Relaxed structures: AgYTe2

In AgYTe2, every Ag atom was replaced by Li, Na, Cu or Au. Each began in the structure of AgYTe2, and the atoms and the lattice relaxed within its symmetry.

AgYTe2 (R3m), relaxed in r2SCAN+D3(BJ) (our DFT code):
{"group": "R3m", "cell": {"a": 4.732, "c": 21.885}, "sites": [["Ag", "3a", 0, 0, 0.9752], ["Te", "3a", 0, 0, 0.1362], ["Te", "3a", 0, 0, 0.655], ["Y", "3a", 0, 0, 0.5242]]}

AgYTe2 (R3m), relaxed in rVV10 (our DFT code):
{"group": "R3m", "cell": {"a": 4.765, "c": 21.895}, "sites": [["Ag", "3a", 0, 0, 0.0304], ["Te", "3a", 0, 0, 0.3415], ["Te", "3a", 0, 0, 0.8635], ["Y", "3a", 0, 0, 0.474]]}

AgYTe2 (R3m), relaxed in LDA (VASP):
{"group": "R3m", "cell": {"a": 4.593, "c": 21.331}, "sites": [["Ag", "3a", 0, 0, 0.9711], ["Te", "3a", 0, 0, 0.133], ["Te", "3a", 0, 0, 0.6599], ["Y", "3a", 0, 0, 0.5266]]}

AgYTe2 (R3m), relaxed in vdW-DF2 (VASP):
{"group": "R3m", "cell": {"a": 4.935, "c": 22.831}, "sites": [["Ag", "3a", 0, 0, 0.9739], ["Te", "3a", 0, 0, 0.1411], ["Te", "3a", 0, 0, 0.652], ["Y", "3a", 0, 0, 0.5236]]}

AgYTe2 (R3m), relaxed in r2SCAN+rVV10 (VASP):
{"group": "R3m", "cell": {"a": 4.727, "c": 21.944}, "sites": [["Ag", "3a", 0, 0, 0.9742], ["Te", "3a", 0, 0, 0.1361], ["Te", "3a", 0, 0, 0.6555], ["Y", "3a", 0, 0, 0.5248]]}

AgYTe2 (R3m), relaxed in HSE06+D3(BJ) (our DFT code):
{"group": "R3m", "cell": {"a": 4.688, "c": 21.079}, "sites": [["Ag", "3a", 0, 0, 0.0249], ["Te", "3a", 0, 0, 0.342], ["Te", "3a", 0, 0, 0.866], ["Y", "3a", 0, 0, 0.4765]]}

AgYTe2 (R3m), relaxed in vdW-DF-C09 (SIESTA):
{"group": "R3m", "cell": {"a": 4.657, "c": 21.394}, "sites": [["Ag", "3a", 0, 0, 0.0352], ["Te", "3a", 0, 0, 0.3376], ["Te", "3a", 0, 0, 0.8647], ["Y", "3a", 0, 0, 0.4718]]}

LiYTe2 (R3m), relaxed in r2SCAN+D3(BJ) (our DFT code):
{"group": "R3m", "cell": {"a": 4.746, "c": 22.352}, "sites": [["Li", "3a", 0, 0, 0.9982], ["Te", "3a", 0, 0, 0.1312], ["Te", "3a", 0, 0, 0.6436], ["Y", "3a", 0, 0, 0.5177]]}

LiYTe2 (R3m), relaxed in rVV10 (our DFT code):
{"group": "R3m", "cell": {"a": 4.775, "c": 22.404}, "sites": [["Li", "3a", 0, 0, 0.0022], ["Te", "3a", 0, 0, 0.3554], ["Te", "3a", 0, 0, 0.8695], ["Y", "3a", 0, 0, 0.4823]]}

LiYTe2 (R3m), relaxed in LDA (VASP):
{"group": "R3m", "cell": {"a": 4.669, "c": 21.774}, "sites": [["Li", "3a", 0, 0, 0.9974], ["Te", "3a", 0, 0, 0.1299], ["Te", "3a", 0, 0, 0.6457], ["Y", "3a", 0, 0, 0.5176]]}

LiYTe2 (R3m), relaxed in HSE06+D3(BJ) (our DFT code):
{"group": "R3m", "cell": {"a": 4.653, "c": 21.83}, "sites": [["Li", "3a", 0, 0, 0.0028], ["Te", "3a", 0, 0, 0.3536], ["Te", "3a", 0, 0, 0.8714], ["Y", "3a", 0, 0, 0.4816]]}

CuYTe2 (R3m), unstable to distortion according to a learned potential, relaxed in r2SCAN+D3(BJ) (our DFT code):
{"group": "R3m", "cell": {"a": 4.423, "c": 22.8}, "sites": [["Cu", "3a", 0, 0, 0.0241], ["Te", "3a", 0, 0, 0.3448], ["Te", "3a", 0, 0, 0.8693], ["Y", "3a", 0, 0, 0.4713]]}

CuYTe2 (R3m), unstable to distortion according to a learned potential, relaxed in rVV10 (our DFT code):
{"group": "R3m", "cell": {"a": 4.477, "c": 22.882}, "sites": [["Cu", "3a", 0, 0, 0.0272], ["Te", "3a", 0, 0, 0.3429], ["Te", "3a", 0, 0, 0.8688], ["Y", "3a", 0, 0, 0.4705]]}

CuYTe2 (R3m), unstable to distortion according to a learned potential, relaxed in LDA (VASP):
{"group": "R3m", "cell": {"a": 4.328, "c": 22.031}, "sites": [["Cu", "3a", 0, 0, 0.9765], ["Te", "3a", 0, 0, 0.1267], ["Te", "3a", 0, 0, 0.6585], ["Y", "3a", 0, 0, 0.5289]]}

CuYTe2 (R3m), unstable to distortion according to a learned potential, relaxed in HSE06+D3(BJ) (our DFT code):
{"group": "R3m", "cell": {"a": 4.418, "c": 21.811}, "sites": [["Cu", "3a", 0, 0, 0.0182], ["Te", "3a", 0, 0, 0.3438], ["Te", "3a", 0, 0, 0.8735], ["Y", "3a", 0, 0, 0.4739]]}

AuYTe2 (R3m), unstable to distortion according to a learned potential, relaxed in rVV10 (our DFT code):
{"group": "R3m", "cell": {"a": 4.618, "c": 22.364}, "sites": [["Au", "3a", 0, 0, 0.0388], ["Te", "3a", 0, 0, 0.3371], ["Te", "3a", 0, 0, 0.8648], ["Y", "3a", 0, 0, 0.4687]]}

AuYTe2 (R3m), unstable to distortion according to a learned potential, relaxed in LDA (VASP):
{"group": "R3m", "cell": {"a": 4.429, "c": 21.905}, "sites": [["Au", "3a", 0, 0, 0.039], ["Te", "3a", 0, 0, 0.3352], ["Te", "3a", 0, 0, 0.8675], ["Y", "3a", 0, 0, 0.4677]]}

AuYTe2 (R3m), unstable to distortion according to a learned potential, relaxed in vdW-DF2 (VASP):
{"group": "R3m", "cell": {"a": 4.789, "c": 23.328}, "sites": [["Au", "3a", 0, 0, 0.9611], ["Te", "3a", 0, 0, 0.1411], ["Te", "3a", 0, 0, 0.6579], ["Y", "3a", 0, 0, 0.5305]]}

AuYTe2 (R3m), unstable to distortion according to a learned potential, relaxed in r2SCAN+rVV10 (VASP):
{"group": "R3m", "cell": {"a": 4.557, "c": 22.599}, "sites": [["Au", "3a", 0, 0, 0.9635], ["Te", "3a", 0, 0, 0.1359], ["Te", "3a", 0, 0, 0.6601], ["Y", "3a", 0, 0, 0.5312]]}

AuYTe2 (R3m), unstable to distortion according to a learned potential, relaxed in HSE06+D3(BJ) (our DFT code):
{"group": "R3m", "cell": {"a": 4.516, "c": 21.556}, "sites": [["Au", "3a", 0, 0, 0.0348], ["Te", "3a", 0, 0, 0.3368], ["Te", "3a", 0, 0, 0.8676], ["Y", "3a", 0, 0, 0.4702]]}

AuYTe2 (R3m), unstable to distortion according to a learned potential, relaxed in vdW-DF-C09 (SIESTA):
{"group": "R3m", "cell": {"a": 4.511, "c": 21.836}, "sites": [["Au", "3a", 0, 0, 0.9567], ["Te", "3a", 0, 0, 0.1338], ["Te", "3a", 0, 0, 0.667], ["Y", "3a", 0, 0, 0.5331]]}

AuYTe2 (R3m), held on the lattice of AgYTe2, relaxed in r2SCAN+D3(BJ) (our DFT code):
{"group": "R3m", "cell": {"a": 4.731, "c": 21.901}, "sites": [["Au", "3a", 0, 0, 0.0321], ["Te", "3a", 0, 0, 0.3416], ["Te", "3a", 0, 0, 0.8625], ["Y", "3a", 0, 0, 0.4731]]}

AuYTe2 (R3m), held on the lattice of AgYTe2, relaxed in rVV10 (our DFT code):
{"group": "R3m", "cell": {"a": 4.767, "c": 21.886}, "sites": [["Au", "3a", 0, 0, 0.9648], ["Te", "3a", 0, 0, 0.1367], ["Te", "3a", 0, 0, 0.6612], ["Y", "3a", 0, 0, 0.5279]]}

AuYTe2 (R3m), held on the lattice of AgYTe2, relaxed in LDA (VASP):
{"group": "R3m", "cell": {"a": 4.594, "c": 21.328}, "sites": [["Au", "3a", 0, 0, 0.0338], ["Te", "3a", 0, 0, 0.3375], ["Te", "3a", 0, 0, 0.8667], ["Y", "3a", 0, 0, 0.4714]]}

AuYTe2 (R3m), held on the lattice of AgYTe2, relaxed in HSE06+D3(BJ) (our DFT code):
{"group": "R3m", "cell": {"a": 4.688, "c": 21.077}, "sites": [["Au", "3a", 0, 0, 0.0306], ["Te", "3a", 0, 0, 0.339], ["Te", "3a", 0, 0, 0.8655], ["Y", "3a", 0, 0, 0.4743]]}
